Computed properties of PtAg2Cu3 (P4mm)

The starting structure is that of Ag (Fm-3m), with 1/2 of the Ag replaced by Cu and 1/6 of the Ag replaced by Pt in one ordered arrangement.

Method
Structure relaxed by LDA in the program VASP. Relaxed separately: the machine-learned potential PET-OMat-S.

Computing times, on virtual CPUs of a shared server
Method | k-points | One run
LDA (VASP) | 14×14×4 | 3 min on 1 CPU
PET-OMat-S | n/a | under 1 s on 1 CPU
One run is the wall time to compute the 6-atom cell from scratch, at fixed geometry with those k-points, plus any analysis of its bands, orbitals and charges, which differs between methods.

The density of states is a broadened average over interpolated bands, and can be 20% or more from the value at the Fermi level itself.

Structure
data_PtAg2Cu3
_symmetry_space_group_name_H-M 'P4mm'
_symmetry_Int_Tables_number 99
_cell_length_a 2.78
_cell_length_b 2.78
_cell_length_c 10.327
_cell_angle_alpha 90
_cell_angle_beta 90
_cell_angle_gamma 90
loop_
_atom_site_label
_atom_site_fract_x
_atom_site_fract_y
_atom_site_fract_z
Cu1 0 0 0.365
Cu2 0.5 0.5 0.5031
Cu3 0 0 0.641
Ag1 0 0 0.9957
Ag2 0.5 0.5 0.1941
Pt1 0.5 0.5 0.8011

Stability
At 0 K, PET-OMat-S finds no imaginary vibration in a supercell of 24 atoms.

Properties
Property | Method and value
Formation energy (eV/atom) | LDA gives −0.003, PET-OMat-S gives −0.010
Volume per atom (Å³) | LDA gives 13.30, PET-OMat-S gives 14.39
Bulk modulus (GPa) | PET-OMat-S gives 130
Density of states at E_F (states/eV per atom) | LDA gives 0.30

It has no band gap in LDA.